Crystal record: TaW2Ag (Cmm2)

This crystal was modelled from TaMo2Ag (Cmm2; itself made from Ta by substitution) by replacing Mo by W.

Structure relaxed by PBE in the program VASP. Relaxed separately: the machine-learned potential PET-OMat-S and PBEsol (ABINIT).

Computing times, on virtual CPUs of a shared server
Method | k-points | One run
PBE (VASP) | 14×14×4 | not given
PBEsol (ABINIT) | 14×14×4 | 2.6 min on 6 CPUs
r2SCAN (GPAW) | 14×14×4 | not given
PET-OMat-S | n/a | under 1 s on 1 CPU
One run is the wall time to compute the 4-atom cell from scratch, at fixed geometry with those k-points, plus any analysis of its bands, orbitals and charges, which differs between methods.

The density of states is a broadened average over interpolated bands, and can be 20% or more from the value at the Fermi level itself. The Fermi velocity is from interpolated bands, which at times puts it 10 to 20% too low.

data_TaW2Ag
_symmetry_space_group_name_H-M 'Cmm2'
_symmetry_Int_Tables_number 35
_cell_length_a 3.217
_cell_length_b 4.515
_cell_length_c 9.348
_cell_angle_alpha 90
_cell_angle_beta 90
_cell_angle_gamma 90
loop_
_atom_site_label
_atom_site_fract_x
_atom_site_fract_y
_atom_site_fract_z
W1 0 0 0.0049
W2 0 0.5 0.2397
Ag1 0 0 0.4974
Ta1 0 0.5 0.758

Property | PBE | PET-OMat-S | PBEsol
Formation energy (eV/atom) | 0.219 | 0.218 | 0.204
Volume per atom (Å³) | 16.97 | 16.97 | 16.38
Density of states at E_F (states/eV per atom) | 0.63 | n/a | 0.62
Highest phonon at Γ (cm⁻¹) | 193 | 189 | n/a
Mean Fermi velocity (10⁵ m/s) | 4.7 | n/a | 4.8

It has no band gap in PBE, and the states at the Fermi level are mainly W d and Ta d.

At 0 K, PBE finds it unstable against strain. In PBE it is unstable against its elements.